Relaxed structures: Hf2Zr2Ti3N7

The amount of O in Hf2Zr2Ti3N7 was varied, by putting it in place of one N atom (site 2 of 7) in cells of 42 and 14 atoms. In each cell the atoms and the lattice relaxed.

Hf2Zr2Ti3N7 (R3m), relaxed in HISS:
{"group": "R3m", "cell": {"a": 3.11, "c": 53.292}, "sites": [["Hf", "3a", 0, 0, 0.0014], ["Hf", "3a", 0, 0, 0.8567], ["N", "3a", 0, 0, 0.0703], ["N", "3a", 0, 0, 0.2144], ["N", "3a", 0, 0, 0.359], ["N", "3a", 0, 0, 0.499], ["N", "3a", 0, 0, 0.6437], ["N", "3a", 0, 0, 0.7809], ["N", "3a", 0, 0, 0.9328], ["Ti", "3a", 0, 0, 0.2873], ["Ti", "3a", 0, 0, 0.4255], ["Ti", "3a", 0, 0, 0.7153], ["Zr", "3a", 0, 0, 0.1397], ["Zr", "3a", 0, 0, 0.574]]}

Hf2Zr2Ti3N7 (R3m), relaxed in HSE06:
{"group": "R3m", "cell": {"a": 3.118, "c": 53.419}, "sites": [["Hf", "3a", 0, 0, 0.1433], ["Hf", "3a", 0, 0, 0.9987], ["N", "3a", 0, 0, 0.0673], ["N", "3a", 0, 0, 0.2191], ["N", "3a", 0, 0, 0.3563], ["N", "3a", 0, 0, 0.501], ["N", "3a", 0, 0, 0.641], ["N", "3a", 0, 0, 0.7855], ["N", "3a", 0, 0, 0.9297], ["Ti", "3a", 0, 0, 0.2847], ["Ti", "3a", 0, 0, 0.5744], ["Ti", "3a", 0, 0, 0.7127], ["Zr", "3a", 0, 0, 0.426], ["Zr", "3a", 0, 0, 0.8603]]}

O substituting for N (site 2 of 7) in Hf2Zr2Ti3N7 (R3m), 4.76% O, relaxed in r2SCAN:
42
Lattice="0.0002 5.4253 -0.0004 4.6988 2.7128 -0.0009 -1.5638 -0.9029 -17.9055" pbc="T T T"
Hf 1.57 4.523 -17.885
Hf 0.003 1.809 -17.797
Hf 3.134 1.811 -17.798
N 0.015 3.625 -16.534
N 3.123 3.625 -16.534
N 1.569 6.318 -16.534
Ti 1.573 2.723 -15.289
Ti 0.013 5.426 -15.289
Ti 3.123 5.42 -15.289
N 0.002 1.81 -14.134
N 3.135 1.81 -14.134
N 1.568 4.522 -14.122
Ti 0.001 3.618 -12.955
Ti 1.565 0.907 -12.947
Ti 3.135 3.615 -12.948
N 0 0 -11.762
N 1.567 2.713 -11.762
N 3.136 5.427 -11.764
Zr 0.003 1.808 -10.405
Zr 3.134 1.811 -10.406
Zr 1.566 4.521 -10.402
N -0.005 3.614 -9
N 3.134 3.624 -9.003
N 1.573 6.328 -9.003
Hf 0 0.001 -7.701
Hf 1.568 2.712 -7.702
Hf 3.134 5.426 -7.689
N -0.007 1.813 -6.4
N 1.575 4.526 -6.403
N 3.133 7.226 -6.4
Zr 1.529 0.926 -5.021
Zr 0.039 3.64 -5.022
Zr 3.133 3.574 -5.021
N 1.567 2.714 -3.626
N 0.002 5.425 -3.626
O 3.134 5.426 -3.624
Ti 0.117 1.742 -2.423
Ti 3.133 1.943 -2.424
Ti 1.449 4.454 -2.417
N -0.005 3.614 -1.234
N 3.132 3.623 -1.236
N 1.572 6.326 -1.236

O substituting for N (site 2 of 7) in Hf2Zr2Ti3N7 (R3m), 4.76% O, relaxed in PBEsol:
42
Lattice="0.0003 5.3891 -0.0002 4.6676 2.6948 -0.0005 -1.5546 -0.8975 -17.7802" pbc="T T T"
Hf 0.001 1.796 -17.676
Hf 3.112 1.798 -17.677
Hf 1.558 4.492 -17.75
N 0.012 3.6 -16.404
N 3.103 3.599 -16.403
N 1.557 6.276 -16.403
Ti 1.56 2.701 -15.184
Ti 0.008 5.389 -15.184
Ti 3.106 5.386 -15.184
N 0.001 1.797 -14.033
N 3.113 1.797 -14.033
N 1.557 4.491 -14.024
Ti 1.555 0.901 -12.858
Ti 0 3.593 -12.862
Ti 3.113 3.591 -12.858
N 1.556 2.695 -11.686
N 0.001 5.388 -11.686
N 3.113 5.39 -11.687
Zr 0.002 1.796 -10.334
Zr 3.112 1.799 -10.334
Zr 1.556 4.491 -10.33
N 3.113 3.599 -8.95
N 1.562 6.285 -8.95
N -0.005 3.59 -8.948
Hf -0.001 0.001 -7.648
Hf 1.557 2.693 -7.648
Hf 3.112 5.39 -7.636
N -0.004 1.799 -6.342
N 1.561 4.494 -6.345
N 3.112 7.18 -6.343
Zr 1.524 0.917 -4.982
Zr 0.034 3.612 -4.983
Zr 3.112 3.556 -4.982
N 1.557 2.696 -3.6
N 0.002 5.389 -3.6
O 3.112 5.389 -3.59
Ti 0.11 1.734 -2.407
Ti 3.113 1.923 -2.407
Ti 1.446 4.427 -2.402
N -0.007 3.588 -1.236
N 3.112 3.602 -1.238
N 1.564 6.283 -1.238

O substituting for N (site 2 of 7) in Hf2Zr2Ti3N7 (R3m), 4.76% O, relaxed in HSE06:
42
Lattice="0.0004 5.4013 -0.0009 4.6784 2.701 -0.0018 -1.5544 -0.8974 -17.8311" pbc="T T T"
Hf 1.568 4.506 -17.83
Hf 0.006 1.801 -17.704
Hf 3.122 1.806 -17.705
N 0.025 3.615 -16.449
N 3.106 3.615 -16.449
N 1.566 6.283 -16.449
Ti 1.58 2.724 -15.224
Ti 0.03 5.407 -15.224
Ti 3.091 5.385 -15.222
N 0.004 1.802 -14.072
N 3.123 1.803 -14.073
N 1.564 4.504 -14.051
Ti 0.008 3.605 -12.918
Ti 3.117 3.601 -12.888
Ti 1.559 6.3 -12.888
N 0.001 0 -11.72
N 1.56 2.702 -11.721
N 3.125 5.405 -11.725
Zr 0.004 1.804 -10.367
Zr 1.558 4.5 -10.357
Zr 3.124 7.204 -10.368
N -0.007 3.597 -8.975
N 3.123 3.61 -8.982
N 1.569 6.301 -8.982
Hf 0 0.002 -7.674
Hf 1.561 2.699 -7.675
Hf 3.122 5.403 -7.658
N -0.008 1.806 -6.361
N 1.571 4.508 -6.366
N 3.12 7.192 -6.362
Zr 1.519 0.926 -5.003
Zr 0.044 3.626 -5.004
Zr 3.121 3.554 -5.004
N 1.561 2.704 -3.615
N 0.004 5.401 -3.615
O 3.121 5.403 -3.612
Ti 0.134 1.724 -2.415
Ti 3.12 1.955 -2.416
Ti 1.425 4.423 -2.408
N 1.559 0.9 -1.244
N 0.003 3.602 -1.241
N 3.118 3.601 -1.244

O substituting for N (site 2 of 7) in Hf2Zr2Ti3N7 (R3m), 14.3% O, relaxed in r2SCAN:
14
Lattice="1.5622 2.7058 0 -1.5622 2.7058 0 0 -1.8038 18.0046" pbc="T T T"
Hf 0 0 0.072
N 0 1.804 1.396
Ti 0 3.608 2.646
N 0 0 3.795
Ti 0 1.804 4.979
N 0 3.608 6.169
Zr 0 0 7.525
N 0 1.804 8.936
Hf 0 3.608 10.258
N 0 0 11.52
Zr 0 1.804 12.898
O 0 3.608 14.394
Ti 0 0 15.668
N 0 1.804 16.774

O substituting for N (site 2 of 7) in Hf2Zr2Ti3N7 (R3m), 14.3% O, relaxed in PBEsol:
14
Lattice="1.5529 2.6897 0 -1.5529 2.6897 0 0 -1.7931 17.8458" pbc="T T T"
Hf 0 0 0.07
N 0 1.793 1.39
Ti 0 3.586 2.619
N 0 0 3.762
Ti 0 1.793 4.936
N 0 3.586 6.112
Zr 0 0 7.463
N 0 1.793 8.853
Hf 0 3.586 10.17
N 0 0 11.45
Zr 0 1.793 12.795
O 0 3.586 14.256
Ti 0 0 15.513
N 0 1.793 16.609

O substituting for N (site 2 of 7) in Hf2Zr2Ti3N7 (R3m), 14.3% O, relaxed in HISS:
14
Lattice="1.5495 2.6839 0 -1.5495 2.6839 0 0 -1.7892 17.9341" pbc="T T T"
Hf 0 0 0.068
N 0 1.789 1.408
Ti 0 3.578 2.648
N 0 0 3.783
Ti 0 1.789 4.953
N 0 3.578 6.135
Zr 0 0 7.491
N 0 1.789 8.888
Hf 0 3.578 10.211
N 0 0 11.468
Zr 0 1.789 12.842
O 0 3.578 14.348
Ti 0 0 15.626
N 0 1.789 16.701

O substituting for N (site 2 of 7) in Hf2Zr2Ti3N7 (R3m), 14.3% O, relaxed in HSE06:
14
Lattice="1.5537 2.6911 0 -1.5537 2.6911 0 0 -1.7941 17.9684" pbc="T T T"
Hf 0 0 0.066
N 0 1.794 1.409
Ti 0 3.588 2.65
N 0 0 3.791
Ti 0 1.794 4.965
N 0 3.588 6.15
Zr 0 0 7.509
N 0 1.794 8.906
Hf 0 3.588 10.232
N 0 0 11.502
Zr 0 1.794 12.867
O 0 3.588 14.37
Ti 0 0 15.65
N 0 1.794 16.728
